Relaxed structures: CdZnO2

Biaxial strain was applied to CdZnO2 in the (001) plane. Positive strain is tensile. Indices refer to the conventional cell of the ordered crystal (Cm). On the cubic axes of the simpler crystal in which Zn and Cd aren't told apart, (001) is of the type {511}. The atoms and the rest of the lattice relaxed, so that the only stress is the imposed one.

CdZnO2 (Cm), relaxed in PBEsol (VASP):
{"group": "Cm", "cell": {"a": 17.558, "b": 3.36, "c": 5.968, "beta": 108.92}, "sites": [["Cd", "2a", 0.167, 0, 0.8508], ["Cd", "2a", 0.3337, 0, 0.6634], ["Cd", "2a", 0.4997, 0, 0.4954], ["O", "2a", 0.1202, 0, 0.1493], ["O", "2a", 0.1308, 0.5, 0.607], ["O", "2a", 0.2846, 0.5, 0.4205], ["O", "2a", 0.2985, 0, 0.9828], ["O", "2a", 0.4504, 0.5, 0.2607], ["O", "2a", 0.4671, 0, 0.8218], ["Zn", "2a", 0.0005, 0, 0.0094], ["Zn", "2a", 0.1651, 0.5, 0.3267], ["Zn", "2a", 0.3324, 0.5, 0.1622]]}

CdZnO2 (Cm), -2% biaxial strain in the (001) plane, relaxed in PBEsol (VASP):
{"group": "Cm", "cell": {"a": 17.207, "b": 3.293, "c": 6.086, "beta": 107.27}, "sites": [["Cd", "2a", 0.1652, 0, 0.8486], ["Cd", "2a", 0.3334, 0, 0.6657], ["Cd", "2a", 0.4989, 0, 0.4952], ["O", "2a", 0.1208, 0, 0.1497], ["O", "2a", 0.1312, 0.5, 0.6054], ["O", "2a", 0.2861, 0.5, 0.4233], ["O", "2a", 0.2978, 0, 0.9813], ["O", "2a", 0.4507, 0.5, 0.2607], ["O", "2a", 0.4679, 0, 0.8209], ["Zn", "2a", 0.0004, 0, 0.0096], ["Zn", "2a", 0.1658, 0.5, 0.3275], ["Zn", "2a", 0.3318, 0.5, 0.1622]]}

CdZnO2 (Cm), -1% biaxial strain in the (001) plane, relaxed in PBEsol (VASP):
{"group": "Cm", "cell": {"a": 17.383, "b": 3.327, "c": 6.027, "beta": 108.07}, "sites": [["Cd", "2a", 0.1662, 0, 0.8497], ["Cd", "2a", 0.3335, 0, 0.6643], ["Cd", "2a", 0.4993, 0, 0.4957], ["O", "2a", 0.1205, 0, 0.1493], ["O", "2a", 0.131, 0.5, 0.6062], ["O", "2a", 0.2853, 0.5, 0.4217], ["O", "2a", 0.2982, 0, 0.9819], ["O", "2a", 0.4506, 0.5, 0.2611], ["O", "2a", 0.4674, 0, 0.8215], ["Zn", "2a", 0.0004, 0, 0.0096], ["Zn", "2a", 0.1654, 0.5, 0.3269], ["Zn", "2a", 0.3322, 0.5, 0.1621]]}

CdZnO2 (Cm), +1% biaxial strain in the (001) plane, relaxed in PBEsol (VASP):
{"group": "Cm", "cell": {"a": 17.658, "b": 3.394, "c": 5.909, "beta": 109.16}, "sites": [["Cd", "2a", 0.1662, 0.5, 0.995], ["Cd", "2a", 0.3321, 0.5, 0.5162], ["Cd", "2a", 0.4999, 0, 0.4954], ["O", "2a", 0.0332, 0.5, 0.8885], ["O", "2a", 0.0497, 0, 0.36], ["O", "2a", 0.2012, 0.5, 0.3862], ["O", "2a", 0.2162, 0, 0.8514], ["O", "2a", 0.3694, 0, 0.3466], ["O", "2a", 0.38, 0.5, 0.909], ["Zn", "2a", 0.1673, 0, 0.497], ["Zn", "2a", 0.3352, 0, 0.9965], ["Zn", "2a", 0.4995, 0.5, 0.0082]]}

CdZnO2 (Cm), +2% biaxial strain in the (001) plane, relaxed in PBEsol (VASP):
{"group": "Cm", "cell": {"a": 17.563, "b": 3.428, "c": 5.85, "beta": 107.64}, "sites": [["Cd", "2a", 0.1661, 0.5, 0.9939], ["Cd", "2a", 0.3313, 0.5, 0.5158], ["Cd", "2a", 0.4997, 0, 0.495], ["O", "2a", 0.0335, 0.5, 0.8895], ["O", "2a", 0.0499, 0, 0.3599], ["O", "2a", 0.2009, 0.5, 0.3866], ["O", "2a", 0.2169, 0, 0.8512], ["O", "2a", 0.3696, 0, 0.3476], ["O", "2a", 0.3802, 0.5, 0.909], ["Zn", "2a", 0.1671, 0, 0.4966], ["Zn", "2a", 0.3355, 0, 0.9967], ["Zn", "2a", 0.4994, 0.5, 0.0081]]}

CdZnO2 (Cm), +2% biaxial strain in the (001) plane, other dimensions held, relaxed in PBEsol (VASP):
{"group": "Cm", "cell": {"a": 17.91, "b": 3.428, "c": 5.981, "beta": 109.27}, "sites": [["Cd", "2a", 0.168, 0, 0.8486], ["Cd", "2a", 0.334, 0, 0.6637], ["Cd", "2a", 0.4997, 0, 0.4944], ["O", "2a", 0.1203, 0, 0.1474], ["O", "2a", 0.1299, 0.5, 0.6066], ["O", "2a", 0.2841, 0.5, 0.4219], ["O", "2a", 0.2985, 0, 0.9849], ["O", "2a", 0.4502, 0.5, 0.2611], ["O", "2a", 0.4667, 0, 0.8221], ["Zn", "2a", 0.0009, 0, 0.0096], ["Zn", "2a", 0.165, 0.5, 0.3262], ["Zn", "2a", 0.3327, 0.5, 0.1634]]}
